Relaxed structures: In8N3As4Sb

In In8N3As4Sb, every Sb atom was replaced by P or Bi. Each began in the structure of In8N3As4Sb, and the atoms and the lattice relaxed within its symmetry.

In8N3As4Sb (P3m1), relaxed in PBEsol (VASP):
{"group": "P3m1", "cell": {"a": 4.019, "c": 27.094}, "sites": [["As", "1a", 0, 0, 0.1988], ["As", "1a", 0, 0, 0.7268], ["As", "1a", 0, 0, 0.9628], ["As", "1c", "2/3", "1/3", 0.3349], ["In", "1a", 0, 0, 0.1003], ["In", "1a", 0, 0, 0.3739], ["In", "1a", 0, 0, 0.6295], ["In", "1a", 0, 0, 0.8649], ["In", "1c", "2/3", "1/3", 0.0029], ["In", "1c", "2/3", "1/3", 0.2375], ["In", "1c", "2/3", "1/3", 0.5316], ["In", "1c", "2/3", "1/3", 0.767], ["N", "1c", "2/3", "1/3", 0.083], ["N", "1c", "2/3", "1/3", 0.61], ["N", "1c", "2/3", "1/3", 0.8468], ["Sb", "1a", 0, 0, 0.4775]]}

In8N3As4P (P3m1), relaxed in PBEsol (VASP):
{"group": "P3m1", "cell": {"a": 3.971, "c": 26.563}, "sites": [["As", "1a", 0, 0, 0.2049], ["As", "1a", 0, 0, 0.7193], ["As", "1a", 0, 0, 0.9621], ["As", "1c", "2/3", "1/3", 0.3448], ["In", "1a", 0, 0, 0.1048], ["In", "1a", 0, 0, 0.387], ["In", "1a", 0, 0, 0.6197], ["In", "1a", 0, 0, 0.8623], ["In", "1c", "2/3", "1/3", 0.0045], ["In", "1c", "2/3", "1/3", 0.2467], ["In", "1c", "2/3", "1/3", 0.5187], ["In", "1c", "2/3", "1/3", 0.7618], ["N", "1c", "2/3", "1/3", 0.0861], ["N", "1c", "2/3", "1/3", 0.6002], ["N", "1c", "2/3", "1/3", 0.8433], ["P", "1a", 0, 0, 0.4816]]}

In8N3As4Bi (P3m1), relaxed in PBEsol (VASP):
{"group": "P3m1", "cell": {"a": 4.017, "c": 27.423}, "sites": [["As", "1a", 0, 0, 0.196], ["As", "1a", 0, 0, 0.7295], ["As", "1a", 0, 0, 0.9627], ["As", "1c", "2/3", "1/3", 0.3308], ["Bi", "1a", 0, 0, 0.4759], ["In", "1a", 0, 0, 0.0984], ["In", "1a", 0, 0, 0.3691], ["In", "1a", 0, 0, 0.6334], ["In", "1a", 0, 0, 0.866], ["In", "1c", "2/3", "1/3", 0.0024], ["In", "1c", "2/3", "1/3", 0.2339], ["In", "1c", "2/3", "1/3", 0.5371], ["In", "1c", "2/3", "1/3", 0.7693], ["N", "1c", "2/3", "1/3", 0.0816], ["N", "1c", "2/3", "1/3", 0.6139], ["N", "1c", "2/3", "1/3", 0.8481]]}
